Computed properties of GaAlSe3 (R-3c)

GaAlSe3 was built from InAlO3 (R-3c; itself made from LaAlO3 by substitution) by replacing In by Ga, then replacing O by Se.

How was it computed?
Structure relaxed by PBEsol in the program Quantum ESPRESSO. Also run on that structure: r2SCAN (VASP). Relaxed separately: the machine-learned potential MACE-MPA-0.

Computing times, on virtual CPUs of a shared server
Method | k-points | One run
PBEsol (Quantum ESPRESSO) | 5×5×5 | 3.4 min on 8 CPUs
r2SCAN (VASP) | 5×5×5 | not given
MACE-MPA-0 | n/a | under 1 s on 1 CPU
One run is the wall time to compute the 10-atom cell from scratch, at fixed geometry with those k-points, plus any analysis of its bands, orbitals and charges, which differs between methods.

A machine-learned potential finds that this structure, once disturbed, distorts and gains at least 47 meV per atom.

What does the calculation predict?
Property | PBEsol | MACE-MPA-0 | r2SCAN
Band gap (eV) | 0.00 | n/a | 0.40
Formation energy (eV/atom) | −0.522 | −0.536 | n/a
Volume per atom (Å³) | 21.45 | 22.67 | n/a
Bulk modulus (GPa) | n/a | 50 | n/a

It has no band gap in PBEsol.

What is known of its stability?
At 0 K, MACE-MPA-0 finds it unstable, with imaginary vibration at the zone centre (down to 72i cm⁻¹).

Where are the atoms?
The crystal is trigonal (R-3c). Its primitive cell in extended XYZ format, in Å:
10
Lattice="3.2373 1.8691 5.9085 -3.2373 1.8691 5.9085 0 -3.7382 5.9085" pbc="T T T"
Se 2.058 -0.174 10.34
Se -1.18 -1.695 10.34
Se -0.878 1.869 10.34
Se -2.058 0.174 7.386
Se 0.878 -1.869 7.386
Se 1.18 1.695 7.386
Al 0 0 0
Al 0 0 8.863
Ga 0 0 4.431
Ga 0 0 13.294

Al has 6 Se at 2.54 Å; Ga has 3 Se at 2.36 Å.